Relaxed structures: LaH2

One point defect at a time was put into LaH2: H vacancy; La vacancy; H interstitial. The perfect cell has 48 atoms. Its lattice was held, and the atoms relaxed.

LaH2 (Fm-3m), relaxed in r2SCAN (our DFT code):
{"group": "Fm-3m", "cell": {"a": 5.666}, "sites": [["H", "8c", 0.25, 0.25, 0.25], ["La", "4a", 0, 0, 0]]}

A neutral H vacancy in LaH2 (Fm-3m), 48-atom cell, relaxed in r2SCAN (our DFT code):
{"group": "I-43m", "cell": {"a": 11.333}, "sites": [["H", "6b", 0, 0, 0.5], ["H", "8c", 0.2494, 0.2494, 0.7506], ["H", "12d", 0, 0.25, 0.5], ["H", "12e", 0, 0, 0.2489], ["H", "24g", 0.0009, 0.2509, 0.2509], ["La", "8c", 0.1279, 0.1279, 0.1279], ["La", "24g", 0.1245, 0.1245, 0.6257]]}

A neutral H vacancy in LaH2 (Fm-3m), 48-atom cell, relaxed in PBEsol (VASP):
{"group": "I-43m", "cell": {"a": 11.184}, "sites": [["H", "6b", 0, 0, 0.5], ["H", "8c", 0.2498, 0.2498, 0.7502], ["H", "12d", 0, 0.25, 0.5], ["H", "12e", 0, 0, 0.2484], ["H", "24g", 0.0006, 0.2506, 0.2506], ["La", "8c", 0.1275, 0.1275, 0.1275], ["La", "24g", 0.1247, 0.1247, 0.6255]]}

A neutral La vacancy in LaH2 (Fm-3m), 48-atom cell, relaxed in r2SCAN (our DFT code):
{"group": "Im-3m", "cell": {"a": 11.333}, "sites": [["H", "16f", 0.1406, 0.1406, 0.1406], ["H", "48k", 0.1237, 0.1237, 0.3739], ["La", "6b", 0, 0, 0.5], ["La", "24h", 0, 0.2496, 0.2496]]}

A neutral La vacancy in LaH2 (Fm-3m), 48-atom cell, relaxed in PBEsol (VASP):
{"group": "Im-3m", "cell": {"a": 11.184}, "sites": [["H", "16f", 0.1404, 0.1404, 0.1404], ["H", "48k", 0.1238, 0.1238, 0.3743], ["La", "6b", 0, 0, 0.5], ["La", "24h", 0, 0.2494, 0.2494]]}

A neutral H interstitial in LaH2 (Fm-3m), 48-atom cell, relaxed in r2SCAN (our DFT code):
{"group": "Im-3m", "cell": {"a": 11.333}, "sites": [["H", "2a", 0, 0, 0], ["H", "16f", 0.1277, 0.1277, 0.1277], ["H", "48k", 0.1244, 0.1244, 0.3744], ["La", "8c", 0.25, 0.25, 0.25], ["La", "12d", 0, 0.25, 0.5], ["La", "12e", 0, 0, 0.2471]]}

A neutral H interstitial in LaH2 (Fm-3m), 48-atom cell, relaxed in PBEsol (VASP):
{"group": "Im-3m", "cell": {"a": 11.184}, "sites": [["H", "2a", 0, 0, 0], ["H", "16f", 0.1272, 0.1272, 0.1272], ["H", "48k", 0.1244, 0.1244, 0.3744], ["La", "8c", 0.25, 0.25, 0.25], ["La", "12d", 0, 0.25, 0.5], ["La", "12e", 0, 0, 0.2472]]}
